Relaxed structures: Si5C4Ge

In Si5C4Ge, every Si atom was replaced by Sn or Pb. Each began in the structure of Si5C4Ge, and the atoms and the lattice relaxed within its symmetry.

Si5C4Ge (Cm), relaxed in HSE06 (our DFT code):
{"group": "Cm", "cell": {"a": 10.753, "b": 3.164, "c": 7.991, "beta": 119.11}, "sites": [["C", "2a", 0.2091, 0, 0.8241], ["C", "2a", 0.2889, 0.5, 0.1901], ["C", "2a", 0.4097, 0, 0.6073], ["C", "2a", 0.4926, 0.5, 0.9744], ["Ge", "2a", 0.0944, 0.5, 0.3936], ["Si", "2a", 0.0067, 0, 0.7446], ["Si", "2a", 0.0914, 0.5, 0.1057], ["Si", "2a", 0.2343, 0, 0.6069], ["Si", "2a", 0.3055, 0.5, 0.9602], ["Si", "2a", 0.3676, 0, 0.343]]}

Si5C4Ge (Cm), relaxed in LDA (CP2K):
{"group": "Cm", "cell": {"a": 10.673, "b": 3.132, "c": 7.934, "beta": 119.07}, "sites": [["C", "2a", 0.0073, 0, 0.0253], ["C", "2a", 0.0905, 0.5, 0.393], ["C", "2a", 0.2109, 0, 0.8097], ["C", "2a", 0.2912, 0.5, 0.1763], ["Ge", "2a", 0.4062, 0, 0.6072], ["Si", "2a", 0.1324, 0.5, 0.6568], ["Si", "2a", 0.1943, 0, 0.0396], ["Si", "2a", 0.2657, 0.5, 0.3929], ["Si", "2a", 0.4085, 0, 0.8942], ["Si", "2a", 0.4931, 0.5, 0.255]]}

Sn5C4Ge (Cm), relaxed in PBEsol (our DFT code):
{"group": "Cm", "cell": {"a": 12.301, "b": 3.671, "c": 9.117, "beta": 119.4}, "sites": [["C", "2a", 0.007, 0, 0.0241], ["C", "2a", 0.0917, 0.5, 0.3933], ["C", "2a", 0.2096, 0, 0.8077], ["C", "2a", 0.2908, 0.5, 0.1768], ["Ge", "2a", 0.4043, 0, 0.6044], ["Sn", "2a", 0.1275, 0.5, 0.6557], ["Sn", "2a", 0.1936, 0, 0.0391], ["Sn", "2a", 0.2734, 0.5, 0.4044], ["Sn", "2a", 0.4088, 0, 0.888], ["Sn", "2a", 0.4933, 0.5, 0.2566]]}

Sn5C4Ge (Cm), relaxed in HSE06 (our DFT code):
{"group": "Cm", "cell": {"a": 12.282, "b": 3.691, "c": 9.095, "beta": 119.58}, "sites": [["C", "2a", 0.0068, 0, 0.0231], ["C", "2a", 0.0916, 0.5, 0.3929], ["C", "2a", 0.2097, 0, 0.8079], ["C", "2a", 0.2908, 0.5, 0.1774], ["Ge", "2a", 0.403, 0, 0.6026], ["Sn", "2a", 0.1265, 0.5, 0.6558], ["Sn", "2a", 0.1944, 0, 0.0402], ["Sn", "2a", 0.2747, 0.5, 0.4068], ["Sn", "2a", 0.4087, 0, 0.8868], ["Sn", "2a", 0.4938, 0.5, 0.2564]]}

Sn5C4Ge (Cm), relaxed in LDA (CP2K):
{"group": "Cm", "cell": {"a": 12.106, "b": 3.625, "c": 8.969, "beta": 119.44}, "sites": [["C", "2a", 0.2088, 0, 0.8217], ["C", "2a", 0.2908, 0.5, 0.1924], ["C", "2a", 0.4078, 0, 0.6068], ["C", "2a", 0.4937, 0.5, 0.9776], ["Ge", "2a", 0.0964, 0.5, 0.3966], ["Sn", "2a", 0.0061, 0, 0.744], ["Sn", "2a", 0.0919, 0.5, 0.1141], ["Sn", "2a", 0.2247, 0, 0.5923], ["Sn", "2a", 0.3057, 0.5, 0.9598], ["Sn", "2a", 0.3742, 0, 0.3447]]}

Pb5C4Ge (Cm), relaxed in PBEsol (our DFT code):
{"group": "Cm", "cell": {"a": 12.9, "b": 3.816, "c": 9.575, "beta": 118.96}, "sites": [["C", "2a", 0.0063, 0, 0.0236], ["C", "2a", 0.0931, 0.5, 0.3945], ["C", "2a", 0.2101, 0, 0.8077], ["C", "2a", 0.2908, 0.5, 0.1781], ["Ge", "2a", 0.405, 0, 0.6052], ["Pb", "2a", 0.1271, 0.5, 0.6556], ["Pb", "2a", 0.1929, 0, 0.0383], ["Pb", "2a", 0.2731, 0.5, 0.4038], ["Pb", "2a", 0.4086, 0, 0.887], ["Pb", "2a", 0.493, 0.5, 0.2563]]}

Pb5C4Ge (Cm), relaxed in HSE06 (our DFT code):
{"group": "Cm", "cell": {"a": 12.87, "b": 3.818, "c": 9.549, "beta": 119.02}, "sites": [["C", "2a", 0.006, 0, 0.0228], ["C", "2a", 0.0933, 0.5, 0.3944], ["C", "2a", 0.2101, 0, 0.8078], ["C", "2a", 0.2909, 0.5, 0.1787], ["Ge", "2a", 0.4045, 0, 0.6045], ["Pb", "2a", 0.1266, 0.5, 0.6557], ["Pb", "2a", 0.1933, 0, 0.0389], ["Pb", "2a", 0.2736, 0.5, 0.4047], ["Pb", "2a", 0.4084, 0, 0.8863], ["Pb", "2a", 0.4933, 0.5, 0.2562]]}

Pb5C4Ge (Cm), relaxed in LDA (CP2K):
{"group": "Cm", "cell": {"a": 12.54, "b": 3.755, "c": 9.294, "beta": 119.29}, "sites": [["C", "2a", 0.2087, 0, 0.8208], ["C", "2a", 0.2908, 0.5, 0.1929], ["C", "2a", 0.4069, 0, 0.6061], ["C", "2a", 0.4942, 0.5, 0.9783], ["Ge", "2a", 0.0967, 0.5, 0.397], ["Pb", "2a", 0.006, 0, 0.7439], ["Pb", "2a", 0.0919, 0.5, 0.1156], ["Pb", "2a", 0.2236, 0, 0.5908], ["Pb", "2a", 0.3058, 0.5, 0.9599], ["Pb", "2a", 0.3754, 0, 0.3447]]}
